Relaxed structures: MgCd5Se3Te3

In MgCd5Se3Te3, one Te atom in 9 (next to 3 Cd and 1 Mg) was replaced by P, S or As. All runs used one cell of 36 atoms, in which the atoms and the lattice relaxed.

P substituting for Te (next to 3 Cd and 1 Mg) in MgCd5Se3Te3 (P3m1), 1 in 9, spin-polarized, relaxed in PBEsol (VASP):
{"group": "P31m", "cell": {"a": 7.612, "c": 21.758}, "sites": [["Cd", "1a", 0, 0, 0.1597], ["Cd", "2b", "1/3", "2/3", 0.16], ["Cd", "3c", 0, 0.332, 0.5011], ["Cd", "3c", 0, 0.3327, 0.0014], ["Cd", "3c", 0, 0.6667, 0.3189], ["Cd", "3c", 0, 0.7006, 0.8431], ["Mg", "1a", 0, 0, 0.6837], ["Mg", "2b", "1/3", "2/3", 0.6748], ["P", "1a", 0, 0, 0.7978], ["Se", "1a", 0, 0, 0.2821], ["Se", "2b", "1/3", "2/3", 0.2821], ["Se", "3c", 0, 0.3336, 0.1236], ["Se", "3c", 0, 0.667, 0.9649], ["Te", "2b", "1/3", "2/3", 0.802], ["Te", "3c", 0, 0.3285, 0.6281], ["Te", "3c", 0, 0.6657, 0.4486]]}

S substituting for Te (next to 3 Cd and 1 Mg) in MgCd5Se3Te3 (P3m1), 1 in 9, relaxed in PBEsol (VASP):
{"group": "P31m", "cell": {"a": 7.646, "c": 21.598}, "sites": [["Cd", "1a", 0, 0, 0.8398], ["Cd", "2b", "1/3", "2/3", 0.8393], ["Cd", "3c", 0, 0.3116, 0.1577], ["Cd", "3c", 0, 0.3333, 0.6798], ["Cd", "3c", 0, 0.6648, 0.9987], ["Cd", "3c", 0, 0.6712, 0.4999], ["Mg", "1a", 0, 0, 0.3133], ["Mg", "2b", "1/3", "2/3", 0.3293], ["S", "1a", 0, 0, 0.1994], ["Se", "1a", 0, 0, 0.7173], ["Se", "2b", "1/3", "2/3", 0.7171], ["Se", "3c", 0, 0.3302, 0.0357], ["Se", "3c", 0, 0.666, 0.8764], ["Te", "2b", "1/3", "2/3", 0.201], ["Te", "3c", 0, 0.3366, 0.5499], ["Te", "3c", 0, 0.6762, 0.3706]]}

As substituting for Te (next to 3 Cd and 1 Mg) in MgCd5Se3Te3 (P3m1), 1 in 9, spin-polarized, relaxed in PBEsol (VASP):
{"group": "P31m", "cell": {"a": 7.629, "c": 21.806}, "sites": [["As", "1a", 0, 0, 0.2042], ["Cd", "1a", 0, 0, 0.8395], ["Cd", "2b", "1/3", "2/3", 0.8393], ["Cd", "3c", 0, 0.3062, 0.1548], ["Cd", "3c", 0, 0.3333, 0.681], ["Cd", "3c", 0, 0.6667, 0.5004], ["Cd", "3c", 0, 0.6676, 0.9973], ["Mg", "1a", 0, 0, 0.3219], ["Mg", "2b", "1/3", "2/3", 0.3261], ["Se", "1a", 0, 0, 0.7177], ["Se", "2b", "1/3", "2/3", 0.7176], ["Se", "3c", 0, 0.3335, 0.0336], ["Se", "3c", 0, 0.6665, 0.8756], ["Te", "2b", "1/3", "2/3", 0.1985], ["Te", "3c", 0, 0.3334, 0.5518], ["Te", "3c", 0, 0.6685, 0.3733]]}
